Li2TaNbO4 (P-3m1)

Li2TaNbO4 was derived from LiNbO2 (P63/mmc) by making a 2 + 2 superlattice of Nb and Ta (0001) planes.

We optimised the atoms and lattice with plane-wave r2SCAN in VASP, keeping the symmetry. For comparison we relaxed it with the hybrid HSE06 (VASP) and PBEsol (VASP).

Computing times, on virtual CPUs of a shared Intel Xeon server
Method | k-points | One run
r2SCAN (VASP) | 11×11×1 | not given
PBEsol (VASP) | 11×11×1 | not given
TASK (VASP) | 11×11×1 | not given
HSE06 (VASP) | 5×5×1 | not given
PBE0-1/3 (VASP) | 6×6×1 | not given
RPA@r2SCAN (VASP) | n/a | not given
PBEsol+DMFT (w2dynamics) | 16×16×2 | 9.5 min on 8 CPUs
One run is the wall time to compute the 16-atom cell from scratch, at fixed geometry with those k-points, plus any analysis of its bands, orbitals and charges, which differs between methods. Semilocal runs correct the energies, forces and stresses of HSE06 (VASP) for a coarse k-mesh, and a single run's time leaves them out. The RPA's time for a cell covers about twenty starts of its program, on the primitive cell and several k-meshes, which count as one run. DMFT's k-points and times are for primitive cells, which can have fewer atoms, and one run covers its bands and all the iterations of its loop.

The HSE06 k-mesh is coarse, which can put its gap about 0.05 eV off. A review of the runs doubts the band gap from r2SCAN (VASP), TASK (VASP), PBE0-1/3 (VASP) and PBEsol+DMFT (w2dynamics), as the cell may not be fully relaxed.

data_Li2TaNbO4
_symmetry_space_group_name_H-M 'P-3m1'
_symmetry_Int_Tables_number 164
_cell_length_a 2.898
_cell_length_b 2.898
_cell_length_c 20.892
_cell_angle_alpha 90
_cell_angle_beta 90
_cell_angle_gamma 120
loop_
_atom_site_label
_atom_site_fract_x
_atom_site_fract_y
_atom_site_fract_z
Li1 0 0 0.251
Li2 0 0 0
Li3 0 0 0.5
O1 0.6667 0.3333 0.0615
O2 0.3333 0.6667 0.4389
O3 0.6667 0.3333 0.1895
O4 0.3333 0.6667 0.3121
Ta1 0.3333 0.6667 0.1255
Nb1 0.6667 0.3333 0.3755

At 0 K, PBEsol finds no imaginary vibration at the zone centre. The RPA's numerical error is about 5 meV per atom in a crystal with a clear gap and 15 in one without, or at times three times that, so it doesn't resolve smaller differences. In RPA@r2SCAN (VASP), at the r2SCAN geometry, this crystal's formation energy from the elements is −2.568 eV/atom.

Band gap (eV): r2SCAN gives 1.61, HSE06 gives 2.31, PBEsol gives 1.51
Formation energy (eV/atom): r2SCAN gives −2.645, HSE06 gives −2.523, PBEsol gives −2.513
Volume per atom (Å³): r2SCAN gives 9.50, HSE06 gives 9.43, PBEsol gives 9.41
Mean static permittivity: PBEsol gives 14.2
Bulk modulus (GPa): PBEsol gives 169

In r2SCAN the gap is direct in this ordered cell; the valence edge is mainly Ta d and O p; the conduction edge is mainly Nb d and O p. PBE0-1/3 typically makes a semiconductor's gap 1.1 eV too wide. The hybrid PBE0-1/3 in the program VASP disagrees on the band gap, giving 3.42 eV. Dynamical mean-field theory (PBEsol+DMFT in w2dynamics; U = 3.1 eV and J = 0.48 eV on Nb d; a static U of 8 eV on O p) describes the paramagnet at 600 K. Such results depend on U and J, and a gap is typically 0.6 eV off. The paramagnet is an insulator, whose states are 25% Nb d just below the gap and 75% just above. It has a gap of about 1.6 eV and no large unscreened d moment.